Relaxed structures: BaSr2FeO5

In BaSr2FeO5, a fraction x of the Sr atoms was replaced by Ca. Every composition used one cell of 9 atoms with 2 of these sites, and the atoms and the lattice relaxed.

BaSr2FeO5 (Immm), spin-polarized, relaxed in HSE06 (our DFT code):
{"group": "Immm", "cell": {"a": 3.857, "b": 5.918, "c": 11.657}, "sites": [["Ba", "2a", 0, 0, 0], ["Fe", "2c", 0, 0, 0.5], ["O", "2d", 0, 0.5, 0], ["O", "8l", 0, 0.2309, 0.3765], ["Sr", "4j", 0, 0.5, 0.21]]}

BaSr2FeO5 (Immm), spin-polarized, relaxed in WC (SIESTA) (doubtful):
{"group": "Immm", "cell": {"a": 3.815, "b": 5.843, "c": 11.523}, "sites": [["Ba", "2a", 0, 0, 0], ["Fe", "2c", 0, 0, 0.5], ["O", "2d", 0, 0.5, 0], ["O", "8l", 0, 0.2303, 0.3778], ["Sr", "4j", 0, 0.5, 0.2111]]}

BaSrCaFeO5 (Imm2), spin-polarized, relaxed in HSE06 (our DFT code):
{"group": "Imm2", "cell": {"a": 3.765, "b": 5.891, "c": 11.451}, "sites": [["Ba", "2a", 0, 0, 0.9969], ["Ca", "2b", 0, 0.5, 0.2091], ["Fe", "2a", 0, 0, 0.5016], ["O", "2b", 0, 0.5, 0.0033], ["O", "4d", 0, 0.2255, 0.6278], ["O", "4d", 0, 0.2378, 0.3732], ["Sr", "2b", 0, 0.5, 0.787]]}

BaSrCaFeO5 (Imm2), spin-polarized, relaxed in WC (SIESTA) (doubtful):
{"group": "Imm2", "cell": {"a": 3.785, "b": 5.785, "c": 11.226}, "sites": [["Ba", "2a", 0, 0, 0.998], ["Ca", "2b", 0, 0.5, 0.2092], ["Fe", "2a", 0, 0, 0.5011], ["O", "2b", 0, 0.5, 0.0038], ["O", "4d", 0, 0.2239, 0.6261], ["O", "4d", 0, 0.2363, 0.3742], ["Sr", "2b", 0, 0.5, 0.7874]]}

BaCa2FeO5 (Immm), spin-polarized, relaxed in PBEsol (our DFT code) (doubtful):
{"group": "Immm", "cell": {"a": 3.746, "b": 5.691, "c": 10.854}, "sites": [["Ba", "2a", 0, 0, 0], ["Ca", "4j", 0, 0.5, 0.2109], ["Fe", "2c", 0, 0, 0.5], ["O", "2d", 0, 0.5, 0], ["O", "8l", 0, 0.2297, 0.3702]]}

BaCa2FeO5 (Immm), spin-polarized, relaxed in HSE06 (our DFT code):
{"group": "Immm", "cell": {"a": 3.738, "b": 5.801, "c": 11.142}, "sites": [["Ba", "2a", 0, 0, 0], ["Ca", "4j", 0, 0.5, 0.2114], ["Fe", "2c", 0, 0, 0.5], ["O", "2d", 0, 0.5, 0], ["O", "8l", 0, 0.2316, 0.369]]}
